Relaxed structures: Ba2Zn3

In Ba2Zn3, a fraction x of the Zn atoms was replaced by Bi. Every composition used one cell of 10 atoms with 6 of these sites, and the atoms and the lattice relaxed.

Ba2Zn3 (C2/m), relaxed in PBEsol (our DFT code):
{"group": "C2/m", "cell": {"a": 7.497, "b": 10.373, "c": 4.48, "beta": 126.67}, "sites": [["Ba", "4g", 0, 0.3208, 0], ["Zn", "2c", 0, 0, 0.5], ["Zn", "4i", 0.2117, 0, 0.2123]]}

Ba2Zn3 (C2/m), relaxed in optPBE-vdW (VASP):
{"group": "C2/m", "cell": {"a": 7.811, "b": 10.481, "c": 4.578, "beta": 125.8}, "sites": [["Ba", "4g", 0, 0.3189, 0], ["Zn", "2c", 0, 0, 0.5], ["Zn", "4i", 0.2125, 0, 0.2119]]}

Ba2Zn3 (C2/m), relaxed in r2SCAN (our DFT code):
{"group": "C2/m", "cell": {"a": 7.757, "b": 10.483, "c": 4.494, "beta": 125.4}, "sites": [["Ba", "4g", 0, 0.3242, 0], ["Zn", "2c", 0, 0, 0.5], ["Zn", "4i", 0.1993, 0, 0.2003]]}

Ba2Zn3 (C2/m), relaxed in HSE06 (our DFT code):
{"group": "C2/m", "cell": {"a": 7.811, "b": 10.623, "c": 4.604, "beta": 126.05}, "sites": [["Ba", "4g", 0, 0.3224, 0], ["Zn", "2c", 0, 0, 0.5], ["Zn", "4i", 0.2064, 0, 0.2052]]}

Ba2Zn3 (C2/m), relaxed in optB88-vdW (CP2K):
{"group": "C2/m", "cell": {"a": 7.812, "b": 10.484, "c": 4.568, "beta": 125.75}, "sites": [["Ba", "4g", 0, 0.3189, 0], ["Zn", "2c", 0, 0, 0.5], ["Zn", "4i", 0.212, 0, 0.2116]]}

Ba4Zn5Bi (C2/m), relaxed in r2SCAN (our DFT code):
{"group": "C2/m", "cell": {"a": 8.082, "b": 10.259, "c": 8.047, "beta": 110.36}, "sites": [["Ba", "8j", 0.2415, 0.3158, 0.2548], ["Bi", "2d", 0, 0.5, 0.5], ["Zn", "2a", 0, 0, 0], ["Zn", "4i", 0.1101, 0, 0.3355], ["Zn", "4i", 0.1678, 0.5, 0.886]]}

Ba4Zn5Bi (C2/m), relaxed in HSE06 (our DFT code):
{"group": "C2/m", "cell": {"a": 7.965, "b": 10.534, "c": 7.928, "beta": 106.92}, "sites": [["Ba", "8j", 0.2367, 0.3112, 0.2536], ["Bi", "2d", 0, 0.5, 0.5], ["Zn", "2a", 0, 0, 0], ["Zn", "4i", 0.0987, 0, 0.3513], ["Zn", "4i", 0.1601, 0.5, 0.8892]]}

Ba4Zn5Bi (C2/m), relaxed in optB88-vdW (CP2K):
{"group": "C2/m", "cell": {"a": 8.203, "b": 10.174, "c": 8.2, "beta": 110.34}, "sites": [["Ba", "8j", 0.239, 0.304, 0.2541], ["Bi", "2d", 0, 0.5, 0.5], ["Zn", "2a", 0, 0, 0], ["Zn", "4i", 0.0954, 0, 0.3513], ["Zn", "4i", 0.1537, 0.5, 0.902]]}

Ba4ZnBi5 (C2/m), relaxed in r2SCAN (our DFT code):
{"group": "C2/m", "cell": {"a": 9.158, "b": 10.112, "c": 9.402, "beta": 118.01}, "sites": [["Ba", "8j", 0.0318, 0.2863, 0.2578], ["Bi", "2c", 0, 0, 0.5], ["Bi", "4i", 0.1994, 0.5, 0.6032], ["Bi", "4i", 0.2439, 0, 0.9152], ["Zn", "2a", 0, 0, 0]]}

Ba4ZnBi5 (C2/m), relaxed in HSE06 (our DFT code):
{"group": "C2/m", "cell": {"a": 9.14, "b": 10.123, "c": 9.41, "beta": 118.56}, "sites": [["Ba", "8j", 0.0297, 0.2869, 0.2582], ["Bi", "2c", 0, 0, 0.5], ["Bi", "4i", 0.2003, 0.5, 0.6029], ["Bi", "4i", 0.2452, 0, 0.9139], ["Zn", "2a", 0, 0, 0]]}

Ba4ZnBi5 (C2/m), relaxed in optB88-vdW (CP2K):
{"group": "C2/m", "cell": {"a": 9.271, "b": 10.234, "c": 9.488, "beta": 118.14}, "sites": [["Ba", "8j", 0.2307, 0.2842, 0.2561], ["Bi", "2d", 0, 0.5, 0.5], ["Bi", "4i", 0.0869, 0, 0.3839], ["Bi", "4i", 0.1555, 0.5, 0.9162], ["Zn", "2a", 0, 0, 0]]}

Ba2Bi3 (C2/m), relaxed in PBEsol (our DFT code):
{"group": "C2/m", "cell": {"a": 9.142, "b": 10.088, "c": 4.772, "beta": 121.44}, "sites": [["Ba", "4g", 0, 0.2776, 0], ["Bi", "2c", 0, 0, 0.5], ["Bi", "4i", 0.2053, 0.5, 0.7067]]}

Ba2Bi3 (C2/m), relaxed in optPBE-vdW (VASP):
{"group": "C2/m", "cell": {"a": 9.383, "b": 10.235, "c": 4.844, "beta": 121.04}, "sites": [["Ba", "4g", 0, 0.2765, 0], ["Bi", "2c", 0, 0, 0.5], ["Bi", "4i", 0.2043, 0.5, 0.7057]]}

Ba2Bi3 (C2/m), relaxed in optB88-vdW (CP2K):
{"group": "C2/m", "cell": {"a": 9.515, "b": 10.309, "c": 4.871, "beta": 120.74}, "sites": [["Ba", "4g", 0, 0.2762, 0], ["Bi", "2c", 0, 0, 0.5], ["Bi", "4i", 0.2041, 0.5, 0.7042]]}
